Relaxed structures: SrFCl

The amount of O in SrFCl was varied, by putting it in place of one F atom in cells of 24 and 12 atoms. In each cell the atoms and the lattice relaxed.

SrFCl (P4/nmm), relaxed in r2SCAN (VASP):
{"group": "P4/nmm", "origin": 2, "cell": {"a": 4.128, "c": 6.981}, "sites": [["Cl", "2c", 0.25, 0.25, 0.3547], ["F", "2a", 0.25, 0.75, 0], ["Sr", "2c", 0.25, 0.25, 0.7993]]}

SrFCl (P4/nmm), relaxed in vdW-DF-C09 (SIESTA):
{"group": "P4/nmm", "origin": 2, "cell": {"a": 4.102, "c": 6.902}, "sites": [["Cl", "2c", 0.25, 0.25, 0.356], ["F", "2a", 0.25, 0.75, 0], ["Sr", "2c", 0.25, 0.25, 0.7979]]}

O substituting for F in SrFCl (P4/nmm), 12.5% O, spin-polarized, relaxed in r2SCAN (VASP):
{"group": "I-4m2", "cell": {"a": 8.322, "c": 13.824}, "sites": [["Cl", "8i", 0, 0.2472, 0.8244], ["Cl", "8i", 0, 0.2502, 0.322], ["F", "2b", 0, 0, 0.5], ["F", "4f", 0, 0.5, 0.5025], ["F", "8g", 0.2461, 0.2461, 0.5], ["O", "2a", 0, 0, 0], ["Sr", "8i", 0, 0.2479, 0.6014], ["Sr", "8i", 0, 0.2554, 0.0981]]}

O substituting for F in SrFCl (P4/nmm), 12.5% O, spin-polarized, relaxed in PBEsol (GPAW):
{"group": "I-4m2", "cell": {"a": 8.234, "c": 13.653}, "sites": [["Cl", "8i", 0, 0.2486, 0.824], ["Cl", "8i", 0, 0.2494, 0.3207], ["F", "2b", 0, 0, 0.5], ["F", "4f", 0, 0.5, 0.5026], ["F", "8g", 0.2456, 0.2456, 0.5], ["O", "2a", 0, 0, 0], ["Sr", "8i", 0, 0.2471, 0.6018], ["Sr", "8i", 0, 0.254, 0.0976]]}

O substituting for F in SrFCl (P4/nmm), 12.5% O, spin-polarized, relaxed in vdW-DF-C09 (SIESTA):
{"group": "I-4m2", "cell": {"a": 8.275, "c": 13.645}, "sites": [["Cl", "8i", 0, 0.2478, 0.8245], ["Cl", "8i", 0, 0.2497, 0.3212], ["F", "2b", 0, 0, 0.5], ["F", "4f", 0, 0.5, 0.5033], ["F", "8g", 0.2455, 0.2455, 0.5], ["O", "2a", 0, 0, 0], ["Sr", "8i", 0, 0.2471, 0.602], ["Sr", "8i", 0, 0.254, 0.0975]]}

O substituting for F in SrFCl (P4/nmm), 25% O, spin-polarized, relaxed in r2SCAN (VASP):
{"group": "I-42m", "cell": {"a": 5.943, "c": 13.657}, "sites": [["Cl", "8i", 0.2433, 0.2433, 0.8239], ["F", "2b", 0, 0, 0.5], ["F", "4c", 0, 0.5, 0], ["O", "2a", 0, 0, 0], ["Sr", "8i", 0.2468, 0.2468, 0.5988]]}

O substituting for F in SrFCl (P4/nmm), 25% O, spin-polarized, relaxed in PBEsol (GPAW):
{"group": "I-42m", "cell": {"a": 5.896, "c": 13.432}, "sites": [["Cl", "8i", 0.2417, 0.2417, 0.8234], ["F", "2b", 0, 0, 0.5], ["F", "4c", 0, 0.5, 0], ["O", "2a", 0, 0, 0], ["Sr", "8i", 0.249, 0.249, 0.5979]]}

O substituting for F in SrFCl (P4/nmm), 25% O, spin-polarized, relaxed in vdW-DF-C09 (SIESTA):
{"group": "I-42m", "cell": {"a": 5.912, "c": 13.456}, "sites": [["Cl", "8i", 0.2427, 0.2427, 0.8238], ["F", "2b", 0, 0, 0.5], ["F", "4c", 0, 0.5, 0], ["O", "2a", 0, 0, 0], ["Sr", "8i", 0.2487, 0.2487, 0.5981]]}
